Relaxed structures: RuGa2

Films of RuGa2 with (001) faces were cut to different thicknesses. Each has the bulk's composition, and bare surfaces. The in-plane lattice was held at the bulk's, and all atoms relaxed.

RuGa2 (Fddd), relaxed in r2SCAN+D3(BJ)-ATM:
{"group": "Fddd", "origin": 2, "cell": {"a": 4.712, "b": 8.156, "c": 8.665}, "sites": [["Ga", "16f", 0.125, 0.2943, 0.125], ["Ru", "8b", 0.125, 0.125, 0.625]]}

The (001) surface of RuGa2 (Fddd), 6.5 Å film, relaxed in r2SCAN:
9
Lattice="4.7267 -0.008 0 -2.3569 4.0971 0 0 0 17.3332" pbc="T T F"
Ga 0 1.345 6.417
Ga 2.37 2.744 6.417
Ru 2.363 -0.004 6.57
Ru 0 0 8.667
Ga 2.367 1.36 8.667
Ga 0.003 2.729 8.667
Ru -1.178 2.049 10.763
Ga 1.167 0.669 10.916
Ga 1.203 3.421 10.916

The (001) surface of RuGa2 (Fddd), 6.5 Å film, relaxed in PBEsol:
9
Lattice="4.7035 -0.0001 0 -2.3385 4.081 0 0 0 17.3332" pbc="T T F"
Ga -0.001 1.341 6.414
Ga 2.366 2.739 6.414
Ru 2.352 0 6.579
Ru 0 0 8.667
Ga 2.356 1.36 8.667
Ga 0.009 2.72 8.667
Ru -1.169 2.04 10.754
Ga 1.164 0.666 10.919
Ga 1.201 3.415 10.919

The (001) surface of RuGa2 (Fddd), 6.5 Å film, relaxed in r2SCAN+D3(BJ)-ATM:
9
Lattice="4.7099 -0.0061 0 -2.3469 4.0836 0 0 0 17.3332" pbc="T T F"
Ga 0 1.342 6.417
Ga 2.363 2.736 6.417
Ru 2.355 -0.003 6.57
Ru 0 0 8.667
Ga 2.358 1.357 8.667
Ga 0.005 2.72 8.667
Ru -1.173 2.042 10.763
Ga 1.164 0.667 10.916
Ga 1.199 3.41 10.916

The (001) surface of RuGa2 (Fddd), 8.7 Å film, relaxed in r2SCAN:
12
Lattice="4.7267 -0.008 0 -2.3569 4.0971 0 0 0 19.4997" pbc="T T F"
Ga 0.002 1.347 6.406
Ga 2.367 2.742 6.406
Ru 2.363 -0.004 6.578
Ru 0 0 8.669
Ga 2.382 1.372 8.656
Ga -0.012 2.717 8.656
Ga 1.167 0.668 10.843
Ru -1.178 2.049 10.831
Ga 1.203 3.421 10.843
Ru 1.185 2.045 12.922
Ga 3.546 0.694 13.094
Ga -1.176 3.395 13.094

The (001) surface of RuGa2 (Fddd), 8.7 Å film, relaxed in PBEsol:
12
Lattice="4.7035 -0.0001 0 -2.3385 4.081 0 0 0 19.4997" pbc="T T F"
Ga 0.004 1.343 6.404
Ga 2.361 2.738 6.404
Ru 2.352 0 6.587
Ru 0 0 8.67
Ga 2.372 1.374 8.658
Ga -0.007 2.707 8.658
Ga 1.162 0.666 10.842
Ru -1.169 2.04 10.83
Ga 1.203 3.415 10.842
Ru 1.182 2.04 12.913
Ga 3.531 0.698 13.095
Ga -1.166 3.383 13.095

The (001) surface of RuGa2 (Fddd), 8.7 Å film, relaxed in r2SCAN+D3(BJ)-ATM:
12
Lattice="4.7099 -0.0061 0 -2.3469 4.0836 0 0 0 19.4997" pbc="T T F"
Ga 0.003 1.343 6.407
Ga 2.36 2.735 6.407
Ru 2.355 -0.003 6.579
Ru 0 0 8.671
Ga 2.373 1.37 8.658
Ga -0.01 2.708 8.658
Ga 1.164 0.666 10.842
Ru -1.173 2.042 10.829
Ga 1.199 3.412 10.842
Ru 1.182 2.039 12.921
Ga 3.533 0.693 13.092
Ga -1.17 3.385 13.092

The (001) surface of RuGa2 (Fddd), 10.8 Å film, relaxed in r2SCAN:
15
Lattice="4.7267 -0.008 0 -2.3569 4.0971 0 0 0 21.6663" pbc="T T F"
Ga 0.003 1.351 6.401
Ga 2.367 2.738 6.401
Ru 2.363 -0.004 6.576
Ru 0 0 8.674
Ga 2.384 1.372 8.651
Ga -0.014 2.717 8.651
Ga 1.166 0.69 10.833
Ru -1.178 2.049 10.833
Ga 1.204 3.399 10.833
Ga 3.547 0.698 13.015
Ru 1.185 2.045 12.992
Ga -1.177 3.391 13.015
Ru 2.363 -0.004 15.09
Ga 0.014 1.37 15.265
Ga 2.356 2.719 15.265

The (001) surface of RuGa2 (Fddd), 10.8 Å film, relaxed in PBEsol:
15
Lattice="4.7035 -0.0001 0 -2.3385 4.081 0 0 0 21.6663" pbc="T T F"
Ga 0.004 1.346 6.402
Ga 2.361 2.735 6.402
Ru 2.352 0 6.585
Ru 0 0 8.678
Ga 2.374 1.373 8.654
Ga -0.009 2.707 8.654
Ga 1.162 0.689 10.833
Ru -1.169 2.04 10.833
Ga 1.203 3.391 10.833
Ga 3.532 0.702 13.013
Ru 1.182 2.04 12.988
Ga -1.167 3.379 13.013
Ru 2.352 0 15.081
Ga 0.016 1.368 15.265
Ga 2.349 2.713 15.265

The (001) surface of RuGa2 (Fddd), 10.8 Å film, relaxed in r2SCAN+D3(BJ)-ATM:
15
Lattice="4.7099 -0.0061 0 -2.3469 4.0836 0 0 0 21.6663" pbc="T T F"
Ga 0.003 1.347 6.404
Ga 2.36 2.73 6.404
Ru 2.355 -0.003 6.579
Ru 0 0 8.678
Ga 2.375 1.369 8.655
Ga -0.012 2.708 8.655
Ga 1.163 0.688 10.833
Ru -1.173 2.042 10.833
Ga 1.2 3.39 10.833
Ga 3.536 0.697 13.012
Ru 1.182 2.039 12.989
Ga -1.173 3.381 13.012
Ru 2.355 -0.003 15.087
Ga 0.014 1.366 15.262
Ga 2.349 2.711 15.262

The (001) surface of RuGa2 (Fddd), 13.0 Å film, relaxed in r2SCAN:
18
Lattice="4.7267 -0.008 0 -2.3569 4.0971 0 0 0 23.8329" pbc="T T F"
Ga 0.003 1.347 6.393
Ga 2.367 2.742 6.393
Ru 2.363 -0.004 6.57
Ga 2.385 1.374 8.646
Ga -0.015 2.715 8.646
Ru 0 0 8.67
Ga 1.165 0.69 10.827
Ru -1.178 2.049 10.84
Ga 1.205 3.399 10.827
Ga 3.528 0.686 13.006
Ru 1.185 2.045 12.993
Ga -1.158 3.403 13.006
Ru 2.363 -0.004 15.163
Ga 0.021 1.378 15.187
Ga 2.348 2.711 15.187
Ru 0 0 17.263
Ga 2.366 1.343 17.44
Ga 0.003 2.746 17.44

The (001) surface of RuGa2 (Fddd), 13.0 Å film, relaxed in PBEsol:
18
Lattice="4.7035 -0.0001 0 -2.3385 4.081 0 0 0 23.8329" pbc="T T F"
Ga 0.004 1.343 6.398
Ga 2.361 2.737 6.398
Ru 2.352 0 6.58
Ru 0 0 8.675
Ga 2.375 1.375 8.651
Ga -0.01 2.706 8.651
Ga 1.161 0.689 10.828
Ru -1.169 2.04 10.842
Ga 1.204 3.392 10.828
Ga 3.512 0.689 13.005
Ru 1.182 2.04 12.99
Ga -1.147 3.392 13.005
Ru 2.352 0 15.158
Ga 0.023 1.375 15.182
Ga 2.342 2.706 15.182
Ru 0 0 17.252
Ga 2.356 1.343 17.435
Ga 0.009 2.737 17.435

The (001) surface of RuGa2 (Fddd), 13.0 Å film, relaxed in r2SCAN+D3(BJ)-ATM:
18
Lattice="4.7099 -0.0061 0 -2.3469 4.0836 0 0 0 23.8329" pbc="T T F"
Ga 0.003 1.344 6.399
Ga 2.36 2.734 6.399
Ru 2.355 -0.003 6.575
Ru 0 0 8.675
Ga 2.376 1.372 8.652
Ga -0.013 2.706 8.652
Ga 1.162 0.687 10.829
Ru -1.173 2.042 10.842
Ga 1.201 3.39 10.829
Ga 3.517 0.684 13.004
Ru 1.182 2.039 12.991
Ga -1.154 3.393 13.004
Ru 2.355 -0.003 15.158
Ga 0.021 1.375 15.181
Ga 2.342 2.703 15.181
Ru 0 0 17.258
Ga 2.358 1.341 17.434
Ga 0.005 2.737 17.434
